Monoclinic Zn5MnSe2Te4 from first principles

Zn5MnSe2Te4 was built from Cd5MnSe2Te4 (Cm; itself made from CdTe by substitution) by replacing Cd by Zn.

Method
PBE: plane-wave DFT (VASP), gave the structure
MACE-MPA-0: machine-learned potential, relaxed for itself

Computing times, on virtual CPUs of a shared server
Method | k-points | One run
PBE (VASP) | 5×5×5 | 2.9 min on 16 CPUs
MACE-MPA-0 | n/a | under 1 s on 1 CPU
One run is the wall time to compute the 12-atom cell from scratch, at fixed geometry with those k-points, plus any analysis of its bands, orbitals and charges, which differs between methods.

Spin-orbit coupling is left out of the properties listed below, though the crystal holds Te. The formation energy's elemental references include antiferromagnetic fcc Mn. The spins were started parallel, and another order may lie lower.

Structure
data_Zn5MnSe2Te4
_symmetry_space_group_name_H-M 'Cm'
_symmetry_Int_Tables_number 8
_cell_length_a 7.396
_cell_length_b 12.8
_cell_length_c 7.038
_cell_angle_alpha 90
_cell_angle_beta 90.15
_cell_angle_gamma 90
loop_
_atom_site_label
_atom_site_fract_x
_atom_site_fract_y
_atom_site_fract_z
Mn1 0.647 0 0.4793
Se1 0.3351 0 0.6281
Se2 0.6617 0 0.1184
Zn1 0.3466 0 0.9853
Zn2 0.1756 0.1589 0.5083
Zn3 0.3265 0.3405 0.0064
Te1 0.1695 0.1644 0.1278
Te2 0.3332 0.3349 0.6269

Mn has 2 Se at 2.54 and 2 Te at 2.73 Å.

Properties
Property | PBE | MACE-MPA-0
Band gap (eV) | 0.88 | n/a
Formation energy (eV/atom) | −0.481 | −0.510
Spin moment per atom (μB) | 0.42 | n/a
Volume per atom (Å³) | 27.76 | 27.97
Bulk modulus (GPa) | n/a | 47
Harmonic-mean electron mass (m_e) | 0.083 | n/a
Harmonic-mean hole mass (m_e) | 0.23 | n/a

In PBE the valence edge is mainly Te p and Se p; the conduction edge is mainly Zn s and Te s.

Stability
At 0 K, MACE-MPA-0 finds no imaginary vibration at the zone centre.